Relaxed structures from a DFT study of Na on Nb's site in LiNbO3 (R3c)

They can include metastable forms and reference structures, such as a clean host or a free molecule. Learned potentials proposed many of the starting structures, and made any amorphous part.

A periodic cell (Li38NaNb37O114, charge +2), relaxed in r2SCAN:
190
Lattice="7.7065 10.3818 4.6279 12.8441 -1.4831 -4.6279 -5.1376 11.8649 -4.6279" pbc="T T T"
Li 7.664 10.389 -9.085
O 5.971 10.436 -7.786
O 8.45 8.878 -7.737
O 8.549 11.781 -7.696
Li 5.152 8.833 -7.18
Li 7.732 13.421 -7.185
Li 10.237 8.898 -7.014
Na 7.522 10.252 -6.325
Nb 10.278 14.874 -6.257
Nb 10.239 5.979 -6.216
Nb 2.599 10.393 -6.182
O 4.913 7.657 -5.494
O 6.188 8.441 -5.467
O 12.157 3.041 -5.355
O 6.866 5.723 -5.373
O 9.549 7.55 -5.35
O 12.14 11.964 -5.375
O 9.186 13.472 -5.378
O 6.8 14.662 -5.37
O 9.295 4.586 -5.338
O 11.925 5.801 -5.338
O 1.57 9.028 -5.327
O 11.716 9.101 -5.33
O -0.91 10.227 -5.343
O 4.237 10.257 -5.251
O 1.863 11.925 -5.322
O 4.133 13.458 -5.333
O 11.907 14.679 -5.314
O 9.568 16.38 -5.323
O 11.818 17.953 -5.348
O 9.285 10.527 -4.992
Li 12.872 16.382 -4.769
Li 10.29 2.978 -4.665
Li 10.36 12.089 -4.68
Li 7.694 7.348 -4.574
Li 12.836 7.438 -4.606
Li -0.058 11.899 -4.637
Li 7.7 16.481 -4.634
Li 2.381 7.427 -4.469
Li 4.904 11.898 -4.431
O 8.183 11.033 -4.255
Nb 12.851 13.249 -3.982
Nb 7.698 13.661 -4.001
Nb 15.467 17.812 -3.953
Nb 10.243 -0.024 -3.901
Nb 7.677 4.462 -3.928
Nb 12.81 4.49 -3.916
Nb -0.031 8.933 -3.903
Nb -2.673 13.365 -3.877
Nb 2.509 13.373 -3.907
Nb 10.277 17.806 -3.892
Nb 5.09 8.944 -3.76
Nb 10.283 8.859 -3.844
O 8.644 11.956 -3.17
O 6.084 13.111 -3.152
O 13.718 17.524 -3.177
O 3.569 3.123 -3.059
O 6.024 4.282 -3.052
O 3.224 6.038 -3.068
O 3.361 8.718 -3.068
O 16.072 10.454 -3.058
O 11.154 13.141 -3.069
O 16.31 13.153 -3.052
O 13.619 14.813 -3.054
O 3.25 14.894 -3.052
O 6.168 16.424 -3.061
O 16.433 16.408 -3.051
O 3.46 17.594 -3.058
O 8.544 -0.176 -3.023
O 5.818 1.544 -3.012
O 10.973 1.509 -2.976
O 8.678 3.054 -3.043
O 13.827 3.141 -3.045
O 11.145 4.265 -3.042
O 8.359 5.984 -3.022
O 13.519 6.013 -3.023
O 11.246 7.505 -2.995
O 0.94 7.553 -3.032
O 8.556 8.685 -3.047
O 13.71 8.716 -3.043
O -1.69 8.754 -3.016
O 0.66 10.471 -3.01
O 5.86 10.478 -3.029
O -1.622 11.996 -3.011
O 3.554 12.024 -3.023
O 13.809 11.956 -3.035
O 0.846 13.194 -3.023
O -1.92 14.916 -3.012
O 8.463 14.948 -2.98
O 0.964 16.429 -3.039
O 11.265 16.465 -2.968
O 8.583 17.642 -3.026
O 10.946 19.34 -3
O 6.056 7.551 -2.927
O 10.98 10.397 -2.926
Li 7.648 1.454 -2.295
Li -0.024 5.939 -2.287
Li 5.096 5.917 -2.279
Li 10.272 5.907 -2.259
Li 15.411 5.961 -2.291
Li 12.887 10.338 -2.254
Li 2.534 10.421 -2.276
Li 15.532 14.784 -2.317
Li -0.044 14.85 -2.343
Li 5.129 14.855 -2.298
Li 7.71 19.32 -2.281
Li 7.687 10.324 -2.191
Li 10.33 14.843 -2.238
Nb 12.991 16.145 -1.804
Nb 10.154 2.95 -1.674
Nb -0.02 2.968 -1.596
Nb 5.104 2.967 -1.583
Nb 2.537 7.413 -1.575
Nb 7.698 7.411 -1.565
Nb 12.861 7.434 -1.577
Nb 17.975 7.451 -1.603
Nb 10.383 11.845 -1.564
Nb -0.043 11.857 -1.64
Nb 5.142 11.901 -1.579
Nb 15.423 11.856 -1.589
Nb 2.574 16.306 -1.608
Nb 7.675 16.401 -1.556
Nb 5.118 20.794 -1.599
O 17.244 8.993 -0.778
O 4.471 13.446 -0.751
O 9.617 13.432 -0.792
O 1.879 17.841 -0.802
O 4.136 19.376 -0.785
O 1.866 0.066 -0.712
O 4.131 1.626 -0.728
O 1.671 2.808 -0.739
O 6.807 2.798 -0.721
O 4.433 4.536 -0.73
O 9.607 4.495 -0.734
O 1.548 6.055 -0.726
O 6.706 6.052 -0.691
O 11.835 6.077 -0.726
O 9.379 7.237 -0.705
O 4.21 7.256 -0.711
O 14.516 7.256 -0.69
O 1.86 8.981 -0.734
O 7.033 8.977 -0.718
O 12.167 8.982 -0.711
O 4.142 10.531 -0.738
O 9.279 10.543 -0.735
O 14.408 10.504 -0.709
O 19.535 10.529 -0.722
O 1.616 11.689 -0.725
O 6.824 11.712 -0.729
O 11.987 11.745 -0.662
O 17.082 11.721 -0.733
O 14.724 13.404 -0.731
O 1.564 14.931 -0.729
O 6.716 14.979 -0.737
O 11.868 15.053 -0.743
O 4.25 16.14 -0.726
O 9.361 16.189 -0.71
O 6.964 17.909 -0.7
O 1.653 20.591 -0.739
Li 2.545 4.448 0.007
Li 7.704 4.451 0.028
Li 5.132 8.908 0.043
Li 10.275 8.918 0.03
Li 15.408 8.914 0.037
Li 2.596 13.342 0.012
Li 7.724 13.371 0.006
Li 5.101 17.804 0.031
Li 12.857 13.384 0.072
Nb 5.133 5.933 0.717
Nb 10.279 5.946 0.724
Nb 2.547 10.386 0.707
Nb 7.708 10.407 0.729
Nb 5.151 14.865 0.726
Nb 10.254 14.854 0.7
Nb 12.872 10.362 0.762
O 3.445 5.771 1.625
O 5.793 7.483 1.585
O 10.961 7.473 1.594
O 3.542 9.033 1.571
O 8.702 9.034 1.577
O 13.826 9.006 1.632
O 6.021 10.221 1.577
O 11.164 10.209 1.593
O 8.397 11.945 1.589
O 6.132 13.481 1.576
O 8.595 14.667 1.569
O 5.821 16.391 1.615
Li 7.697 7.405 2.306
Li 5.125 11.878 2.325
Li 10.275 11.896 2.348

A periodic cell (Li38NaNb37O114, charge +4), relaxed in r2SCAN:
190
Lattice="7.7065 10.3818 4.6279 12.8441 -1.4831 -4.6279 -5.1376 11.8649 -4.6279" pbc="T T T"
Li 7.662 10.279 -9.116
O 8.464 8.884 -7.77
O 6.108 10.473 -7.685
O 8.524 11.941 -7.616
Li 5.145 8.843 -7.217
Li 10.275 8.842 -7.128
Li 7.572 13.675 -7.027
O 8.569 11.617 -6.312
Nb 10.349 14.901 -6.253
Nb 10.265 5.982 -6.249
Nb 2.603 10.368 -6.21
Na 7.492 9.636 -6.008
O 7.38 11.88 -5.723
O 5.983 8.29 -5.451
O 6.858 5.7 -5.378
O 4.744 7.522 -5.423
O 9.52 7.59 -5.415
O 11.697 9.075 -5.357
O 12.12 11.943 -5.372
O 6.83 14.564 -5.373
O 11.994 14.685 -5.357
O 12.181 3.022 -5.336
O 9.312 4.58 -5.333
O 11.915 5.807 -5.326
O 1.566 9.021 -5.329
O -0.912 10.22 -5.346
O 4.238 10.21 -5.254
O 1.912 11.923 -5.347
O 4.145 13.445 -5.322
O 9.35 13.547 -5.307
O 9.6 16.395 -5.342
O 11.848 17.929 -5.347
Li 0.107 11.785 -4.685
Li 12.903 16.36 -4.747
Li 10.317 2.93 -4.625
Li 12.895 7.418 -4.616
Li 7.7 16.343 -4.646
Li 7.662 7.249 -4.511
Li 2.439 7.418 -4.503
Li 4.96 11.876 -4.479
Li 10.359 12.054 -4.458
Nb -2.302 13.38 -4.148
Nb 7.78 4.422 -3.963
Nb 12.874 13.237 -3.994
Nb 15.468 17.78 -3.959
Nb 10.286 -0.038 -3.883
Nb 12.824 4.486 -3.908
Nb 10.323 8.748 -3.856
Nb -0.008 8.889 -3.927
Nb 2.535 13.347 -3.901
Nb 7.762 13.456 -3.877
Nb 10.294 17.776 -3.888
Nb 5.049 8.974 -3.735
O 8.504 8.752 -3.218
O 5.816 1.547 -3.066
O 6.042 4.295 -3.071
O 3.247 6.043 -3.067
O 8.365 5.994 -3.058
O 10.868 10.423 -3.135
O 16.091 10.428 -3.056
O 5.901 10.495 -3.075
O 8.72 11.982 -3.138
O 6.055 13.133 -3.119
O 13.647 14.804 -3.079
O 3.263 14.876 -3.059
O 1 16.423 -3.065
O 13.734 17.534 -3.14
O 3.481 17.587 -3.067
O 8.589 -0.21 -3.015
O 10.928 1.553 -3.037
O 3.572 3.105 -3.046
O 8.692 3.062 -3.013
O 13.861 3.156 -3.033
O 11.174 4.252 -3.015
O 13.527 6.023 -3.03
O 11.221 7.445 -2.958
O 0.955 7.537 -3.027
O -1.689 8.704 -3.047
O 13.702 8.705 -3.047
O 3.337 8.751 -3.032
O 0.614 10.467 -3.028
O 13.843 11.946 -3.05
O -1.708 12.015 -2.98
O 3.552 11.993 -3.023
O 16.332 13.135 -3.046
O 0.84 13.159 -3.044
O 11.216 13.17 -3.049
O -1.909 14.887 -3.037
O 8.447 14.913 -2.988
O 6.164 16.428 -3.046
O 11.284 16.43 -2.991
O 16.429 16.391 -3.049
O 8.61 17.619 -3.023
O 10.965 19.324 -3
O 6.055 7.572 -2.949
Li 7.692 1.419 -2.31
Li -0.003 5.914 -2.284
Li 15.432 5.948 -2.308
Li 5.111 5.975 -2.329
Li 2.51 10.413 -2.258
Li 7.758 10.412 -2.302
Li 12.821 10.358 -2.292
Li 5.149 14.838 -2.317
Li 15.531 14.764 -2.333
Li 0.029 14.855 -2.315
Li 7.711 19.302 -2.304
Li 10.255 5.858 -2.223
Li 10.319 14.833 -2.249
Nb 12.995 16.09 -1.801
Nb 5.241 3.087 -1.715
Nb -0.025 2.95 -1.592
Nb 10.23 2.939 -1.591
Nb 2.549 7.404 -1.57
Nb 7.706 7.434 -1.603
Nb 12.907 7.406 -1.551
Nb 17.993 7.415 -1.606
Nb 15.438 11.825 -1.59
Nb -0.032 11.852 -1.628
Nb 5.145 11.893 -1.574
Nb 10.277 11.863 -1.612
Nb 2.601 16.296 -1.616
Nb 7.695 16.356 -1.571
Nb 5.123 20.786 -1.603
O 4.259 1.57 -0.752
O 9.275 10.51 -0.751
O 11.948 11.662 -0.763
O 1.589 14.911 -0.762
O 1.903 17.832 -0.797
O 4.156 19.369 -0.789
O 1.864 0.07 -0.664
O 1.671 2.768 -0.681
O 6.827 2.792 -0.737
O 4.451 4.498 -0.739
O 9.616 4.503 -0.73
O 11.874 6.048 -0.709
O 1.547 6.055 -0.726
O 6.729 6.066 -0.731
O 4.231 7.242 -0.727
O 9.383 7.244 -0.744
O 14.553 7.257 -0.678
O 1.87 8.968 -0.725
O 7.04 8.979 -0.739
O 12.16 8.953 -0.732
O 17.308 8.951 -0.712
O 4.143 10.514 -0.742
O 14.429 10.478 -0.715
O 19.589 10.49 -0.681
O 1.606 11.674 -0.721
O 6.826 11.712 -0.729
O 17.105 11.665 -0.738
O 4.476 13.428 -0.734
O 9.62 13.419 -0.744
O 14.751 13.387 -0.727
O 6.738 14.957 -0.719
O 11.874 14.999 -0.745
O 4.267 16.125 -0.722
O 9.383 16.167 -0.706
O 6.993 17.884 -0.715
O 1.673 20.565 -0.742
Li 2.534 4.479 0.008
Li 7.74 4.461 0.036
Li 5.14 8.907 0.03
Li 10.275 8.913 0.021
Li 2.606 13.333 0.017
Li 12.851 13.319 -0.024
Li 7.73 13.351 0.031
Li 5.125 17.791 0
Li 15.436 8.906 0.054
Nb 5.174 5.935 0.699
Nb 10.305 5.945 0.72
Nb 2.556 10.363 0.722
Nb 7.698 10.392 0.717
Nb 12.855 10.36 0.717
Nb 5.16 14.851 0.727
Nb 10.271 14.856 0.712
O 3.479 5.772 1.58
O 5.825 7.476 1.575
O 10.961 7.485 1.591
O 3.552 9.018 1.587
O 8.701 9.036 1.585
O 13.832 9.022 1.623
O 6.02 10.21 1.578
O 11.163 10.21 1.589
O 8.394 11.937 1.583
O 6.152 13.472 1.603
O 8.627 14.653 1.607
O 5.826 16.382 1.631
Li 10.267 11.882 2.13
Li 7.725 7.397 2.302
Li 5.129 11.863 2.322

A periodic cell (Li38NaNb37O114, charge -3, atomic moments summing to 0.8 μB), relaxed in r2SCAN:
190
Lattice="7.7065 10.3818 4.6279 12.8441 -1.4831 -4.6279 -5.1376 11.8649 -4.6279" pbc="T T T"
Li 7.709 10.395 -9.053
O 8.465 8.896 -7.773
O 6.029 10.476 -7.776
O 8.629 11.802 -7.778
Li 7.703 13.287 -6.963
Li 5.263 8.93 -6.906
Li 10.189 9.012 -6.907
Na 7.705 10.414 -6.278
Nb 10.269 5.949 -6.244
Nb 2.583 10.389 -6.239
Nb 10.275 14.818 -6.242
O 12.171 3.015 -5.375
O 9.279 4.569 -5.371
O 11.943 5.744 -5.369
O 6.788 5.755 -5.368
O 1.552 9.037 -5.374
O -0.903 10.21 -5.367
O 1.881 11.934 -5.363
O 12.174 11.913 -5.366
O 6.837 12.261 -5.366
O 4.138 13.487 -5.383
O 6.816 14.639 -5.353
O 11.964 14.652 -5.366
O 9.599 16.364 -5.362
O 11.86 17.932 -5.372
O 4.36 7.427 -5.323
O 9.6 7.444 -5.322
O 6.563 8.84 -5.301
O 11.959 8.969 -5.324
O 4.209 10.223 -5.317
O 9.63 10.179 -5.298
O 9.303 13.482 -5.331
Li 7.702 7.428 -4.651
Li 10.284 11.867 -4.663
Li 10.296 2.964 -4.633
Li 12.824 7.389 -4.586
Li 2.557 7.466 -4.582
Li -0.007 11.869 -4.609
Li 5.074 11.879 -4.605
Li 7.729 16.324 -4.608
Li 12.839 16.329 -4.607
Nb 7.699 4.469 -3.95
Nb 12.904 4.459 -3.959
Nb 5.278 8.901 -3.986
Nb 10.213 9.02 -3.993
Nb 10.248 17.848 -3.955
Nb 10.268 -0.028 -3.927
Nb -0.013 8.904 -3.922
Nb -2.577 13.362 -3.912
Nb 2.563 13.362 -3.933
Nb 7.712 13.37 -3.863
Nb 12.842 13.352 -3.931
Nb 15.429 17.82 -3.911
O 8.563 -0.165 -3.056
O 10.955 1.559 -3.076
O 3.573 3.081 -3.064
O 8.69 3.1 -3.061
O 13.86 3.077 -3.059
O 6.026 4.281 -3.065
O 11.203 4.269 -3.064
O 8.392 5.991 -3.053
O 13.565 5.985 -3.054
O 0.961 7.534 -3.057
O 11.349 7.535 -3.053
O 3.423 8.672 -3.052
O 0.702 10.446 -3.065
O 5.849 10.492 -3.058
O 16.106 10.463 -3.069
O 3.59 12.009 -3.062
O 8.678 11.951 -3.078
O 13.831 11.98 -3.059
O 11.155 13.167 -3.062
O 16.296 13.193 -3.057
O -1.849 14.912 -3.053
O 3.265 14.899 -3.063
O 13.524 14.877 -3.054
O 8.416 14.956 -3.055
O 16.415 16.411 -3.059
O 11.263 16.458 -3.074
O 3.463 17.613 -3.061
O 5.845 1.548 -3.05
O 3.247 5.948 -3.023
O -1.687 8.742 -3.041
O 8.584 8.722 -3.03
O 13.784 8.752 -3.006
O -1.544 11.985 -3.045
O 0.91 13.185 -3.048
O 0.99 16.42 -3.048
O 6.13 16.441 -3.044
O 13.724 17.609 -3.042
O 8.594 17.654 -3.04
O 10.965 19.355 -3.047
O 6.1 7.511 -2.949
O 11.011 10.432 -2.95
O 6.063 13.251 -2.939
Li 10.302 5.955 -2.362
Li 2.6 10.373 -2.352
Li 7.711 1.487 -2.316
Li 0.024 5.932 -2.298
Li 5.132 5.925 -2.286
Li 15.412 5.959 -2.297
Li 7.706 10.376 -2.298
Li 12.867 10.382 -2.285
Li 0.002 14.821 -2.303
Li 10.294 14.85 -2.321
Li 15.398 14.849 -2.319
Li 5.126 14.862 -2.28
Li 7.701 19.296 -2.295
Nb 10.278 2.962 -1.661
Nb 12.762 7.427 -1.659
Nb 2.621 7.49 -1.66
Nb 0.02 2.96 -1.609
Nb 5.144 2.968 -1.618
Nb 7.702 7.421 -1.615
Nb 17.984 7.432 -1.613
Nb -0.01 11.835 -1.606
Nb 5.15 11.866 -1.608
Nb 10.305 11.851 -1.614
Nb 15.414 11.875 -1.62
Nb 2.562 16.315 -1.611
Nb 7.712 16.331 -1.604
Nb 12.806 16.361 -1.625
Nb 5.123 20.76 -1.606
O 4.176 1.6 -0.765
O 1.721 2.808 -0.781
O 9.61 4.504 -0.755
O 1.566 6.076 -0.766
O 14.516 7.218 -0.757
O 17.263 8.984 -0.786
O 1.708 11.694 -0.759
O 17.084 11.718 -0.773
O 9.574 13.406 -0.767
O 11.831 14.942 -0.77
O 1.867 17.84 -0.761
O 4.139 19.366 -0.779
O 1.9 0.058 -0.738
O 6.828 2.808 -0.742
O 4.466 4.519 -0.742
O 6.744 6.045 -0.707
O 11.864 6.032 -0.725
O 4.251 7.234 -0.717
O 9.395 7.239 -0.74
O 1.876 8.967 -0.716
O 7.029 8.961 -0.719
O 12.166 8.967 -0.713
O 4.169 10.494 -0.745
O 9.283 10.509 -0.73
O 14.408 10.513 -0.741
O 19.558 10.512 -0.749
O 6.826 11.692 -0.72
O 11.951 11.728 -0.698
O 4.448 13.401 -0.719
O 14.717 13.414 -0.745
O 1.584 14.939 -0.737
O 6.723 14.968 -0.727
O 4.253 16.133 -0.745
O 9.381 16.165 -0.72
O 7.004 17.872 -0.736
O 1.671 20.582 -0.741
Li 2.58 4.48 -0.025
Li 7.726 4.452 0.009
Li 5.142 8.897 0.014
Li 10.277 8.901 0.006
Li 15.386 8.898 -0.026
Li 2.568 13.344 -0.001
Li 7.714 13.361 0.014
Li 12.848 13.376 0.004
Li 5.121 17.789 0.009
Nb 5.144 5.935 0.711
Nb 10.278 5.936 0.69
Nb 2.569 10.394 0.693
Nb 7.713 10.388 0.708
Nb 12.849 10.383 0.716
Nb 5.138 14.833 0.707
Nb 10.281 14.824 0.686
O 3.473 5.777 1.587
O 5.836 7.482 1.576
O 10.963 7.478 1.568
O 3.583 9.028 1.555
O 8.701 9.014 1.575
O 13.821 9.016 1.583
O 6.038 10.219 1.58
O 11.163 10.211 1.578
O 8.411 11.919 1.58
O 6.136 13.465 1.57
O 8.594 14.639 1.552
O 5.836 16.368 1.576
Li 7.71 7.405 2.333
Li 5.133 11.881 2.327
Li 10.293 11.873 2.336

A periodic cell (Li38NaNb37O114, charge -1, atomic moments summing to 0.9 μB), relaxed in r2SCAN:
190
Lattice="7.7065 10.3818 4.6279 12.8441 -1.4831 -4.6279 -5.1376 11.8649 -4.6279" pbc="T T T"
Li 7.683 10.389 -9.2
O 5.946 10.396 -7.869
O 8.519 8.865 -7.839
O 8.556 11.832 -7.773
Li 7.729 13.435 -7.117
Li 10.277 8.873 -7.04
Li 5.192 8.889 -6.933
Na 7.587 10.288 -6.55
Nb 10.244 5.96 -6.257
Nb 10.286 14.836 -6.262
Nb 2.563 10.391 -6.244
O 12.155 3.017 -5.374
O 9.278 4.588 -5.366
O 11.909 5.789 -5.351
O 9.578 7.54 -5.386
O 1.527 9.031 -5.377
O 11.745 9.084 -5.354
O -0.925 10.212 -5.36
O 1.852 11.918 -5.356
O 12.15 11.952 -5.364
O 4.129 13.442 -5.368
O 9.252 13.439 -5.361
O 6.835 14.498 -5.397
O 9.574 16.354 -5.361
O 11.831 17.921 -5.37
O 6.807 5.755 -5.34
O 4.335 7.412 -5.341
O 6.54 8.811 -5.33
O 4.2 10.222 -5.337
O 11.937 14.654 -5.349
O 9.269 10.46 -5.092
Li 7.71 7.433 -4.656
Li 7.687 16.34 -4.651
Li 10.287 2.976 -4.65
Li 12.85 7.423 -4.639
Li 2.544 7.464 -4.586
O 8.086 10.869 -4.564
Li -0.055 11.868 -4.631
Li 10.383 12.011 -4.564
Li 12.848 16.33 -4.609
Li 4.917 11.839 -4.467
Nb 10.235 -0.041 -3.96
Nb 12.882 4.481 -3.977
Nb 5.254 8.849 -4.013
Nb 7.703 4.443 -3.928
Nb 10.301 8.842 -3.871
Nb -0.004 8.911 -3.922
Nb -2.643 13.366 -3.914
Nb 2.527 13.363 -3.938
Nb 12.88 13.36 -3.911
Nb 7.813 13.47 -3.881
Nb 10.287 17.784 -3.913
Nb 15.415 17.8 -3.938
O 6.08 13.081 -3.177
O 8.538 -0.182 -3.069
O 8.71 3.061 -3.063
O 13.863 3.113 -3.075
O 11.204 4.221 -3.055
O 6.034 4.262 -3.056
O 0.948 7.529 -3.061
O -1.694 8.72 -3.059
O 3.396 8.663 -3.066
O 13.711 8.723 -3.05
O 5.78 10.438 -3.061
O 16.086 10.45 -3.089
O 3.538 12.005 -3.052
O 13.835 11.97 -3.055
O 16.308 13.166 -3.083
O 3.252 14.883 -3.067
O 6.163 16.409 -3.073
O 11.269 16.409 -3.059
O 16.403 16.4 -3.065
O 3.464 17.589 -3.07
O 5.833 1.531 -3.036
O 10.969 1.474 -3.026
O 3.576 3.08 -3.045
O 3.258 5.956 -3.002
O 8.404 5.958 -3.033
O 13.534 6.008 -3.05
O 6.104 7.487 -2.959
O 11.261 7.484 -3.017
O 8.601 8.672 -3.042
O 10.942 10.42 -2.998
O 0.655 10.451 -3.034
O -1.622 11.99 -3.028
O 0.858 13.185 -3.045
O 11.2 13.158 -3.037
O -1.886 14.901 -3.041
O 8.465 14.949 -3.018
O 13.55 14.886 -3.038
O 0.977 16.412 -3.039
O 8.6 17.629 -3.034
O 13.718 17.598 -3.046
O 10.951 19.317 -3.03
O 8.733 12.154 -2.863
Li 7.713 10.395 -2.488
Li 2.571 10.362 -2.354
Li 7.694 1.475 -2.324
Li 0.018 5.937 -2.304
Li 5.129 5.906 -2.286
Li 10.287 5.862 -2.289
Li 15.416 5.932 -2.312
Li 12.855 10.378 -2.29
Li -0.022 14.839 -2.303
Li 5.149 14.801 -2.341
Li 15.422 14.827 -2.314
Li 7.702 19.307 -2.31
Li 10.35 14.826 -2.242
Nb 10.272 2.914 -1.658
Nb 2.625 7.492 -1.665
Nb -0.009 2.961 -1.627
Nb 5.118 2.952 -1.605
Nb 7.685 7.394 -1.606
Nb 12.864 7.41 -1.592
Nb 17.965 7.424 -1.624
Nb 5.155 11.834 -1.629
Nb -0.039 11.897 -1.628
Nb 10.307 11.85 -1.556
Nb 15.411 11.854 -1.623
Nb 2.573 16.305 -1.616
Nb 12.845 16.344 -1.6
Nb 7.699 16.373 -1.577
Nb 5.107 20.756 -1.61
O 1.691 2.805 -0.786
O 1.536 6.094 -0.772
O 17.224 8.977 -0.83
O 19.534 10.502 -0.777
O 17.089 11.714 -0.779
O 4.492 13.418 -0.797
O 14.737 13.408 -0.752
O 6.733 14.954 -0.761
O 1.863 17.83 -0.772
O 4.127 19.346 -0.81
O 1.651 20.566 -0.759
O 1.87 0.058 -0.748
O 4.149 1.599 -0.744
O 6.818 2.793 -0.742
O 4.452 4.51 -0.733
O 9.646 4.46 -0.745
O 6.728 6.023 -0.697
O 11.87 6.039 -0.732
O 4.235 7.235 -0.706
O 9.385 7.2 -0.732
O 14.53 7.237 -0.722
O 7.029 8.943 -0.731
O 1.86 8.983 -0.74
O 12.156 8.953 -0.738
O 4.142 10.511 -0.738
O 9.317 10.483 -0.706
O 14.425 10.492 -0.743
O 1.63 11.688 -0.739
O 6.825 11.682 -0.75
O 12.007 11.706 -0.719
O 9.625 13.407 -0.697
O 1.586 14.934 -0.737
O 11.846 14.948 -0.75
O 4.258 16.141 -0.747
O 9.369 16.16 -0.701
O 6.969 17.876 -0.726
Li 7.732 4.432 0.001
Li 2.544 4.485 -0.05
Li 5.137 8.896 0.005
Li 10.279 8.869 0.02
Li 15.392 8.903 0.008
Li 2.593 13.328 -0.017
Li 7.718 13.353 -0.001
Li 12.86 13.367 0.003
Li 5.104 17.802 0.016
Nb 5.142 5.917 0.709
Nb 10.281 5.923 0.697
Nb 2.543 10.376 0.689
Nb 7.705 10.375 0.687
Nb 12.843 10.383 0.712
Nb 5.141 14.84 0.685
Nb 10.281 14.832 0.715
O 6.134 13.465 1.544
O 3.462 5.755 1.605
O 5.81 7.468 1.574
O 10.963 7.462 1.567
O 3.541 9.012 1.552
O 8.69 9.01 1.568
O 13.822 8.999 1.564
O 6.022 10.193 1.556
O 11.164 10.199 1.576
O 8.388 11.913 1.565
O 8.592 14.648 1.563
O 5.824 16.367 1.589
Li 7.705 7.397 2.313
Li 5.127 11.864 2.291
Li 10.268 11.861 2.334
